Relaxed structures: Ba5Nb4O15

In Ba5Nb4O15, one Nb atom in 4 (6-fold site) was replaced by Ru, Ir or Bi. All runs used one cell of 24 atoms, in which the atoms and the lattice relaxed.

Ru substituting for Nb (6-fold site) in Ba5Nb4O15 (P-3m1), 1 in 4, spin-polarized, relaxed in r2SCAN:
24
Lattice="5.7825 0 0 -2.8913 5.0078 0 0 0 11.7821" pbc="T T T"
Nb 2.891 1.669 1.217
O 1.474 0.851 2.244
O 4.308 0.851 2.244
O 2.891 3.306 2.244
Ba 0 3.339 2.437
Nb 0 0 3.733
O 0 1.642 4.56
O -1.469 4.187 4.56
O 1.469 4.187 4.56
Ba 2.891 1.669 5.059
Ba 0 3.339 6.775
O 1.415 0.817 7.228
O 4.368 0.817 7.228
O 2.891 3.374 7.228
Nb 0 0 8.073
Ba 2.891 1.669 9.359
O 0 1.723 9.53
O -1.399 4.146 9.53
O 1.399 4.146 9.53
Ru 0 3.339 10.582
Ba 0 0 11.75
O -1.435 2.51 11.759
O 1.435 2.51 11.759
O 0 4.996 11.759

Ru substituting for Nb (6-fold site) in Ba5Nb4O15 (P-3m1), 1 in 4, spin-polarized, relaxed in PBEsol:
24
Lattice="5.7358 0 0 -2.8679 4.9674 0 0 0 11.6812" pbc="T T T"
Nb 2.868 1.656 1.2
O 1.452 0.838 2.23
O 4.284 0.838 2.23
O 2.868 3.29 2.23
Ba 0 3.312 2.433
Nb 0 0 3.702
O 0 1.643 4.533
O -1.445 4.146 4.533
O 1.445 4.146 4.533
Ba 2.868 1.656 5.021
Ba 0 3.312 6.71
O 1.415 0.817 7.156
O 4.321 0.817 7.156
O 2.868 3.334 7.156
Nb 0 0 8.009
Ba 2.868 1.656 9.262
O 0 1.698 9.443
O -1.397 4.118 9.443
O 1.397 4.118 9.443
Ru 0 3.312 10.494
Ba 0 0 11.65
O -1.423 2.49 11.656
O 1.423 2.49 11.656
O 0 4.954 11.656

Ir substituting for Nb (6-fold site) in Ba5Nb4O15 (P-3m1), 1 in 4, spin-polarized, relaxed in r2SCAN:
24
Lattice="5.779 0 0 -2.8895 5.0048 0 0 0 11.8007" pbc="T T T"
Nb 2.89 1.668 1.221
O 1.474 0.851 2.245
O 4.305 0.851 2.245
O 2.89 3.303 2.245
Ba 0 3.337 2.458
Nb 0 0 3.739
O 0 1.642 4.564
O -1.468 4.184 4.564
O 1.468 4.184 4.564
Ba 2.89 1.668 5.084
Ba 0 3.337 6.801
O 1.411 0.815 7.235
O 4.368 0.815 7.235
O 2.89 3.375 7.235
Nb 0 0 8.097
Ba 2.89 1.668 9.353
O 0 1.714 9.535
O -1.405 4.148 9.535
O 1.405 4.148 9.535
Ir 0 3.337 10.625
Ba 0 0 11.764
O -1.435 2.508 11.777
O 1.435 2.508 11.777
O 0 4.994 11.777

Ir substituting for Nb (6-fold site) in Ba5Nb4O15 (P-3m1), 1 in 4, spin-polarized, relaxed in PBEsol:
24
Lattice="5.7353 0 0 -2.8677 4.9669 0 0 0 11.7016" pbc="T T T"
Nb 2.868 1.656 1.203
O 1.453 0.839 2.232
O 4.282 0.839 2.232
O 2.868 3.289 2.232
Ba 0 3.311 2.456
Nb 0 0 3.709
O 0 1.643 4.538
O -1.445 4.146 4.538
O 1.445 4.146 4.538
Ba 2.868 1.656 5.043
Ba 0 3.311 6.734
O 1.411 0.815 7.164
O 4.324 0.815 7.164
O 2.868 3.338 7.164
Nb 0 0 8.034
Ba 2.868 1.656 9.254
O 0 1.692 9.451
O -1.402 4.121 9.451
O 1.402 4.121 9.451
Ir 0 3.311 10.538
Ba 0 0 11.672
O -1.425 2.489 11.676
O 1.425 2.489 11.676
O 0 4.957 11.676

Bi substituting for Nb (6-fold site) in Ba5Nb4O15 (P-3m1), 1 in 4, relaxed in r2SCAN:
24
Lattice="5.858 0 0 -2.929 5.0732 0 0 0 11.9072" pbc="T T T"
O 2.929 0.036 0.046
O 1.495 2.519 0.046
O 4.363 2.519 0.046
Nb 2.929 1.691 1.313
O 1.498 0.865 2.307
O 4.36 0.865 2.307
O 2.929 3.343 2.307
Ba 0 3.382 2.527
Nb 0 0 3.791
O 0 1.651 4.604
O -1.499 4.248 4.604
O 1.499 4.248 4.604
Ba 2.929 1.691 5.138
Ba 0 3.382 6.811
O 1.428 0.824 7.257
O 4.43 0.824 7.257
O 2.929 3.425 7.257
Nb 0 0 8.101
Ba 2.929 1.691 9.364
O 0 1.645 9.571
O -1.504 4.251 9.571
O 1.504 4.251 9.571
Bi 0 3.382 10.695
Ba 0 0 11.887

Bi substituting for Nb (6-fold site) in Ba5Nb4O15 (P-3m1), 1 in 4, relaxed in PBEsol:
24
Lattice="5.817 0 0 -2.9085 5.0377 0 0 0 11.8201" pbc="T T T"
O 2.909 0.041 0.054
O 1.49 2.498 0.054
O 4.327 2.498 0.054
Nb 2.909 1.679 1.306
O 1.478 0.853 2.303
O 4.339 0.853 2.303
O 2.909 3.331 2.303
Ba 0 3.358 2.525
Nb 0 0 3.765
O 0 1.653 4.583
O -1.477 4.211 4.583
O 1.477 4.211 4.583
Ba 2.909 1.679 5.096
Ba 0 3.358 6.739
O 1.429 0.825 7.188
O 4.388 0.825 7.188
O 2.909 3.387 7.188
Nb 0 0 8.033
Ba 2.909 1.679 9.271
O 0 1.616 9.494
O -1.509 4.23 9.494
O 1.509 4.23 9.494
Bi 0 3.358 10.612
Ba 0 0 11.807
